Re4Fe2PtCo3 (P4mm)

Re4Fe2PtCo3 was built from Mn4Fe2PtNi3 (P4mm; itself made from NiMn by substitution) by replacing Mn by Re, then replacing Ni by Co.

Structure relaxed by PBEsol in our DFT code. Also run on that structure: the hybrid HSE06 (our DFT code) and r2SCAN+SOC (VASP). Relaxed separately: the machine-learned potential PET-OMat-S.

Computing times, on virtual CPUs of a shared AMD EPYC server
Method | k-points | One run
PBEsol (our DFT code) | 11×11×3 | 2.2 min on 1 CPU
r2SCAN (GPAW) | 11×11×3 | not given
r2SCAN-L (VASP) | 11×11×3 | not given
r2SCAN+SOC (VASP) | 11×11×3 | not given
HSE06 (our DFT code) | 10×10×3 | 80 s on 16 CPUs
PET-OMat-S | n/a | under 1 s on 1 CPU
PBEsol+DMFT (w2dynamics) | 12×12×4 | not given
One run is the wall time to compute the 10-atom cell from scratch, at fixed geometry with those k-points, plus any analysis of its bands, orbitals and charges, which differs between methods. DMFT's k-points and times are for primitive cells, which can have fewer atoms, and one run covers its bands and all the iterations of its loop.

A machine-learned potential finds that this structure, once disturbed, distorts and gains at least 205 meV per atom. HSE06 tends to make a metal's bands too wide and its moments too large, so a GGA is often nearer to measurement. The density of states is a broadened average over interpolated bands, and can be 20% or more from the value at the Fermi level itself. The spins were started parallel, and another order may lie lower.

Property | Method and value
Formation energy (eV/atom) | PET-OMat-S gives 0.170
Spin moment per atom (μB) | HSE06 gives 1.18, r2SCAN+SOC gives 0.96
Volume per atom (Å³) | PET-OMat-S gives 13.04
Density of states at E_F (states/eV per atom) | HSE06 gives 0.48, r2SCAN+SOC gives 0.71

r2SCAN-L in the program VASP disagrees on the density of states at E_F, giving 0.91 states/eV per atom. Dynamical mean-field theory (PBEsol+DMFT in w2dynamics; U = 7.3 eV and J = 0.88 eV on Co d; U = 6.6 eV and J = 0.82 eV on Fe d) describes the paramagnet at 600 K. Such results depend on U and J. The paramagnet is a bad metal, in which d electrons of Fe scatter too strongly to form quasiparticles, so it has no mass enhancement. It has unscreened d moments of up to 1.6 μB.

At 0 K, PET-OMat-S finds it unstable against strain. In PBEsol it is unstable against its elements.

The crystal is tetragonal (P4mm). Its primitive cell in fractional coordinates:
a, b, c = 3.052, 3.052, 13.502 Å; α, β, γ = 90°, 90°, 90°
Re 0 0 0.0017
Re 0 0 0.195
Re 0 0 0.4003
Re 0 0 0.6031
Fe 0.5 0.5 0.2933
Fe 0.5 0.5 0.5013
Co 0.5 0.5 0.1
Co 0.5 0.5 0.6926
Co 0.5 0.5 0.9114
Pt 0 0 0.8013